Relaxed structures: ScTaSbP

A uniaxial stress strained ScTaSbP along [1-100]. Positive strain is tensile. Indices refer to the conventional cell of the ordered crystal (P-6m2). The atoms and the rest of the lattice relaxed, so that the only stress is the imposed one.

ScTaSbP (P-6m2), -2.4% uniaxial strain along [1-100], relaxed in PBEsol (VASP):
{"group": "Amm2", "cell": {"a": 13.361, "b": 3.69, "c": 6.191}, "sites": [["P", "4c", 0.2407, 0, 0.0001], ["Sb", "2a", 0, 0, 0.6745], ["Sb", "2b", 0.5, 0, 0.3248], ["Sc", "4c", 0.3463, 0, 0.6634], ["Ta", "4c", 0.1432, 0, 0.3369]]}

ScTaSbP (P-6m2), -1.2% uniaxial strain along [1-100], relaxed in PBEsol (VASP):
{"group": "Amm2", "cell": {"a": 13.304, "b": 3.676, "c": 6.268}, "sites": [["P", "4c", 0.2406, 0, 0.0001], ["Sb", "2a", 0, 0, 0.6705], ["Sb", "2b", 0.5, 0, 0.3291], ["Sc", "4c", 0.3462, 0, 0.6651], ["Ta", "4c", 0.1432, 0, 0.3351]]}

ScTaSbP (P-6m2), +1.2% uniaxial strain along [1-100], relaxed in PBEsol (VASP):
{"group": "Amm2", "cell": {"a": 13.198, "b": 3.646, "c": 6.42}, "sites": [["P", "4c", 0.2404, 0, 0.0001], ["Sb", "2a", 0, 0, 0.3372], ["Sb", "2b", 0.5, 0, 0.6624], ["Sc", "4c", 0.346, 0, 0.3318], ["Ta", "4c", 0.1433, 0, 0.6684]]}

ScTaSbP (P-6m2), +2.4% uniaxial strain along [1-100], relaxed in PBEsol (VASP):
{"group": "Amm2", "cell": {"a": 13.147, "b": 3.631, "c": 6.496}, "sites": [["P", "4c", 0.2404, 0, 0.0001], ["Sb", "2a", 0, 0, 0.3406], ["Sb", "2b", 0.5, 0, 0.6586], ["Sc", "4c", 0.346, 0, 0.3304], ["Ta", "4c", 0.1432, 0, 0.6699]]}

ScTaSbP (P-6m2), +2.4% uniaxial strain along [1-100], other dimensions held, relaxed in PBEsol (VASP):
{"group": "Amm2", "cell": {"a": 13.246, "b": 3.663, "c": 6.496}, "sites": [["P", "4c", 0.2395, 0, 0.0001], ["Sb", "2a", 0, 0, 0.3386], ["Sb", "2b", 0.5, 0, 0.6608], ["Sc", "4c", 0.3451, 0, 0.3312], ["Ta", "4c", 0.143, 0, 0.669]]}
